Relaxed structures: TiSiO4

In TiSiO4, one Ti atom in 6 was replaced by Nb, Hf or Bi. All runs used one cell of 36 atoms, in which the atoms and the lattice relaxed.

Nb substituting for Ti in TiSiO4 (C2), 1 in 6, spin-polarized, relaxed in PBEsol:
36
Lattice="0.0067 -9.6337 -0.0535 -8.489 -4.8109 -0.0231 2.8314 4.7645 -9.0394" pbc="T T T"
O -2.7 -1.873 -9.066
O 0.076 3.189 -9.013
Si -5.706 -6.511 -7.575
Si -0.041 -6.422 -7.463
Si -2.728 -1.662 -7.473
O -5.688 -4.903 -7.275
O -4.318 -7.162 -7.053
O -2.863 -0.093 -7.092
O -1.404 -7.156 -6.991
O -0.005 -4.896 -6.92
O -4.008 -2.468 -6.851
O 1.538 -2.378 -6.767
O -1.383 -2.282 -6.817
O 1.215 2.395 -6.767
Ti -2.871 -8.055 -6.468
Nb -5.645 -3.252 -6.356
Ti 0.038 -3.224 -6.249
O -2.915 -8.14 -4.677
O -5.613 -3.288 -4.499
O 0.012 -3.307 -4.456
Ti -2.845 -8.02 -2.875
Ti -5.644 -3.176 -2.667
Ti 0.012 -3.211 -2.657
O -1.346 -7.128 -2.427
O -4.317 -7.161 -2.299
O -7.173 -11.981 -2.23
O -2.797 -9.674 -2.18
O -6.983 -7.169 -2.154
O -4.141 -2.329 -2.108
O -1.467 -2.33 -2.132
O -5.646 -4.875 -2.017
O -0.004 -4.88 -1.991
Si -0.053 -6.476 -1.686
Si -5.62 -6.444 -1.634
Si -2.802 -1.576 -1.591
O -0.225 -6.72 -0.093

Hf substituting for Ti in TiSiO4 (C2), 1 in 6, relaxed in PBEsol:
36
Lattice="-0.0002 -9.7278 -0.0003 -8.4246 -4.8641 -0.0004 2.808 4.8637 -9.1039" pbc="T T T"
Si -5.694 -6.577 -7.527
Si -0.059 -6.375 -7.521
Si -2.701 -1.629 -7.523
O -4.325 -7.337 -7.104
O -1.41 -7.178 -7.121
O -2.729 -0.054 -7.136
O -5.626 -5.037 -7.035
O -4.07 -2.33 -7.023
O 1.232 2.528 -6.998
O -0.084 -4.918 -6.804
O 1.479 -2.448 -6.799
O -1.442 -2.33 -6.775
Ti -2.818 -8.104 -6.514
Hf -5.625 -3.24 -6.351
Ti -0.01 -3.237 -6.196
O -2.807 -8.118 -4.712
O -5.611 -3.256 -4.407
O 0.005 -3.249 -4.39
Ti -2.799 -8.11 -2.912
Ti -5.607 -3.248 -2.614
Ti 0.009 -3.246 -2.598
O -1.315 -7.252 -2.359
O -2.798 -9.818 -2.343
O -4.279 -7.252 -2.346
O -7.095 -12.127 -2.043
O -6.926 -7.261 -2.038
O -5.594 -4.957 -2.033
O 0 -4.957 -2.03
O -4.13 -2.378 -2.049
O -1.467 -2.38 -2.032
Si -5.538 -6.527 -1.611
Si -0.059 -6.53 -1.616
Si -2.801 -1.546 -1.613
O -2.798 -11.031 -0.016
O -5.329 -6.668 -0.014
O -0.285 -6.657 -0.021

Bi substituting for Ti in TiSiO4 (C2), 1 in 6, spin-polarized, relaxed in PBEsol:
36
Lattice="0.0035 -9.6067 -0.1452 -8.2721 -4.8007 -0.1166 2.7077 4.6647 -8.8902" pbc="T T T"
O -2.431 -2.023 -9.011
O 0.348 3.168 -8.686
O -5.502 -4.829 -7.831
Si -5.742 -6.448 -7.728
Si -2.831 -1.517 -7.522
O -2.673 0.102 -7.417
Si -0.09 -6.24 -7.285
O -4.397 -1.83 -7.193
O -4.495 -7.192 -6.989
O -1.581 -6.843 -7.029
O -0.112 -4.647 -6.941
O 1.157 -1.982 -6.799
Ti -2.911 -7.982 -6.622
O -1.807 -2.262 -6.497
Bi -5.563 -3.269 -6.316
Ti -0.191 -3.022 -6.184
O 0.945 2.618 -6.131
O -2.849 -8.392 -4.873
O 0.002 -3.195 -4.411
O -4.915 -3.1 -4.303
Ti -2.736 -8.321 -3.067
O -1.285 -7.361 -2.631
Ti 0.042 -3.398 -2.621
Ti -5.315 -3.348 -2.58
O -4.196 -7.502 -2.435
O -6.947 -12.31 -2.345
O -2.625 -9.958 -2.334
O -5.323 -5.117 -2.254
O 0.135 -5.15 -2.242
O -6.81 -7.311 -2.091
O -1.464 -2.71 -1.939
Si -0.028 -6.71 -1.835
Si -5.377 -6.646 -1.721
O -4.081 -2.492 -1.571
Si -2.648 -1.756 -1.37
O -0.313 -6.858 -0.243
